Magnetic moments of VRh3Co3As4 (P-6m2)

The starting structure is that of ScRh6P4 (P-6), with Sc replaced by V, P replaced by As, and the Rh on one of its sites replaced by Co.

VASP relaxed the atoms and the lattice in PBE, with PBE PAW potentials (V_pv, Co, As, Rh_pv), a 520 eV cutoff, Gaussian smearing of 0.1 eV and 4×4×8 k-points along the computed cell's own vectors. The spins are collinear and spin–orbit coupling is left out, so no moment has an orbital part. An atom's moment is the part within a sphere round it, so the atoms' moments needn't add up to the cell's. In a test, such moments on V to Ni lay typically 0.2 to 0.4 μB from measured ordered moments. In a test, a search of spin orders like the one below ended with antiparallel spins for three in four known antiferromagnets, and with parallel ones for seven in eight ferromagnets.

Computing times, on virtual CPUs of a shared Intel Xeon server
Method | k-points | Work | Runs | Total CPU time
PBE (VASP) | 4×4×8 | 1 cell of 11 atoms, relaxed | 7 | 6 h
A total includes any relaxation, mostly from another method's geometry, and further runs for band edges, spin states, other properties or references, whose cells and meshes can differ.

The PBE formation energy is against the pure elements, each relaxed by the same method, and has no fitted corrections. In a test on known compounds, such values lay typically 0.05 eV per atom from measured enthalpies, and over 0.18 in one case of ten. It doesn't show whether the crystal is stable against other compounds.

Net spin moment of the 11-atom cell: PBE gives 4.91 μB
Formation energy: PBE gives −0.276 eV/atom
Volume: PBE gives 14.10 Å³ per atom

In PBE the state given has parallel spins, and no gap or one of under 0.1 eV. Its spins started with sizes of 2.5 μB on V and 2.5 μB on Co. The crystal was first relaxed from a start with parallel spins, and two other patterns of signs were then tried at that geometry. The first state is the one given. The nearest other had antiparallel spins that cancel, and lay 17 meV per atom of Co or V above it. An order that wasn't tried may lie lower. The relaxation kept the symmetry of the atoms and their starting spins. Any distortions of under 0.02 Å were then averaged out. The crystal started in the space group P-6 and ended in P-6m2.

The crystal is hexagonal, P-6m2 (No. 187), with a = 7.050 Å, c = 3.603 Å. These and the sites are of the conventional cell, and the computed one has 11 atoms.

Element | Site | Position | Spin moment in PBE (μB)
V | 1a | 0, 0, 0 | 2.35
Co | 3k | 0.3989, 0.1995, 1/2 | 0.65
As | 1e | 2/3, 1/3, 0 | −0.01
As | 3k | 0.1756, 0.3513, 1/2 | −0.03
Rh | 3j | 0.0642, 0.5321, 0 | 0.15